Relaxed structures: MgZnSe2

In MgZnSe2, a fraction x of the Mg atoms was replaced by Cd. Every composition used one cell of 12 atoms with 3 of these sites, and the atoms and the lattice relaxed.

MgZnSe2 (P3m1), relaxed in LDA:
{"group": "P3m1", "cell": {"a": 4.034, "c": 6.643}, "sites": [["Mg", "1c", "2/3", "1/3", 0.5061], ["Se", "1b", "1/3", "2/3", 0.3691], ["Se", "1c", "2/3", "1/3", 0.8908], ["Zn", "1b", "1/3", "2/3", 0.006]]}

CdZnSe2 (P3m1), relaxed in LDA:
{"group": "P3m1", "cell": {"a": 4.072, "c": 6.755}, "sites": [["Cd", "1c", "2/3", "1/3", 0.5122], ["Se", "1b", "1/3", "2/3", 0.3604], ["Se", "1c", "2/3", "1/3", 0.8957], ["Zn", "1b", "1/3", "2/3", 0.0037]]}
